Relaxed structures: Co3C

A uniaxial stress strained Co3C along [100]. Positive strain is tensile. The atoms and the rest of the lattice relaxed, so that the only stress is the imposed one.

Co3C (Pnma), spin-polarized, relaxed in PBEsol (VASP):
{"group": "Pnma", "cell": {"a": 4.877, "b": 6.586, "c": 4.358}, "sites": [["C", "4c", 0.1188, 0.75, 0.5546], ["Co", "4c", 0.0372, 0.25, 0.8461], ["Co", "8d", 0.1812, 0.0689, 0.3307]]}

Co3C (Pnma), -1.2% uniaxial strain along [100], spin-polarized, relaxed in PBEsol (VASP):
{"group": "Pnma", "cell": {"a": 4.819, "b": 6.609, "c": 4.38}, "sites": [["C", "4c", 0.118, 0.75, 0.5539], ["Co", "4c", 0.036, 0.25, 0.8463], ["Co", "8d", 0.182, 0.0688, 0.3301]]}

Co3C (Pnma), -2.4% uniaxial strain along [100], spin-polarized, relaxed in PBEsol (VASP):
{"group": "Pnma", "cell": {"a": 4.76, "b": 6.629, "c": 4.403}, "sites": [["C", "4c", 0.1171, 0.75, 0.553], ["Co", "4c", 0.0345, 0.25, 0.8467], ["Co", "8d", 0.1827, 0.0687, 0.3295]]}

Co3C (Pnma), -3.6% uniaxial strain along [100], spin-polarized, relaxed in PBEsol (VASP):
{"group": "Pnma", "cell": {"a": 4.702, "b": 6.648, "c": 4.429}, "sites": [["C", "4c", 0.1162, 0.75, 0.552], ["Co", "4c", 0.0328, 0.25, 0.8471], ["Co", "8d", 0.1835, 0.0685, 0.329]]}

Co3C (Pnma), -3.6% uniaxial strain along [100], other dimensions held, spin-polarized, relaxed in PBEsol (VASP):
{"group": "Pnma", "cell": {"a": 4.702, "b": 6.586, "c": 4.358}, "sites": [["C", "4c", 0.1162, 0.75, 0.5533], ["Co", "4c", 0.0327, 0.25, 0.8491], ["Co", "8d", 0.1838, 0.0677, 0.3302]]}
